HfInSe2 (R-3m)

The starting structure is a calculated one from the Alexandria database (agm002314938).

Method
The geometry is from r2SCAN (our DFT code, 500 eV cutoff) under symmetry constraints. Values from PBEsol (our DFT code) follow a separate relaxation.

Computing times, on virtual CPUs of a shared AMD EPYC server
Method | k-points | One run
r2SCAN (our DFT code) | 13×13×13 | 98 s on 1 CPU
r2SCAN (VASP) | 13×13×13 | not given
PBEsol (our DFT code) | 13×13×13 | 54 s on 1 CPU
OFR2 (VASP) | 13×13×13 | not given
r2SCAN+SOC (our DFT code) | 13×13×13 | 1.9 min on 2 CPUs
HSE06 (our DFT code) | 11×11×11 | 35 s on 16 CPUs
RPA@r2SCAN (VASP) | n/a | not given
One run is the wall time to compute the 4-atom cell from scratch, at fixed geometry with those k-points, plus any analysis of its bands, orbitals and charges, which differs between methods. The RPA's time for a cell covers about twenty starts of its program, on the primitive cell and several k-meshes, which count as one run.

The plasma energy is the unscreened one, from the bands' slopes on the Fermi surface, which was sampled on a fine grid of its own, and not on the k-mesh. It is not the plasmon's energy, which is shifted by transitions between bands. Among metals that have been measured, Drude fits to optical data mostly come within 10% of such values for simple and noble metals. They are up to about 40% lower for transition metals and their compounds, and lower still for strongly correlated ones. The mean over directions is a root mean square, and can be far from the value in any one direction: here the values in the basal plane and along c differ by a factor of up to 2.8. Spin-orbit coupling can matter with Hf: in tests on metals with 5d elements, it lowered the plasma energy by 5% typically and 17% at most. The product ρλ of resistivity and mean free path follows from the Fermi surface alone, which was sampled on a fine grid of its own, and not on the k-mesh. It assumes one mean free path λ for all electrons, and gives neither ρ nor λ by itself. The smaller it is, the less resistivity a thin film's or wire's surfaces add. As a guide to real films it is rough: among metals that have been measured, fits to resistivity against thickness match it for some, and are larger for most, at times tenfold. The mean over directions is a harmonic one, and can be far from the value in any one direction: here the values in the basal plane and along c differ by a factor of up to 6.8. Spin-orbit coupling can matter with Hf: in tests on W and Pt, it raised ρλ by 10 to 25%.

Structure
data_HfInSe2
_symmetry_space_group_name_H-M 'R-3m'
_symmetry_Int_Tables_number 166
_cell_length_a 3.682
_cell_length_b 3.682
_cell_length_c 28.313
_cell_angle_alpha 90
_cell_angle_beta 90
_cell_angle_gamma 120
loop_
_atom_site_label
_atom_site_fract_x
_atom_site_fract_y
_atom_site_fract_z
Se1 0 0 0.1101
In1 0 0 0
Hf1 0 0 0.5

Stability
At 0 K, PBEsol finds an imaginary vibration in a supercell of 256 atoms, which may only come from too few k-points. The RPA's numerical error is about 5 meV per atom in a crystal with a clear gap and 15 in one without, or at times three times that, so it doesn't resolve smaller differences. In RPA@r2SCAN (VASP), at the r2SCAN geometry, this crystal's formation energy from the elements is −1.015 eV/atom.

Properties
Method | Formation energy (eV/atom) | Volume per atom (Å³) | Drude plasma energy (mean over directions), in eV | Resistivity times mean free path, ρλ (mean over directions), in 10⁻¹⁶ Ω m²
r2SCAN | −1.077 | 27.71 | 4.05 | 20.4
PBEsol | −0.919 | 26.21 | 4.29 | 18.2

It has no band gap in r2SCAN, and the states at the Fermi level are mainly Hf d and In p. It has none in HSE06 either.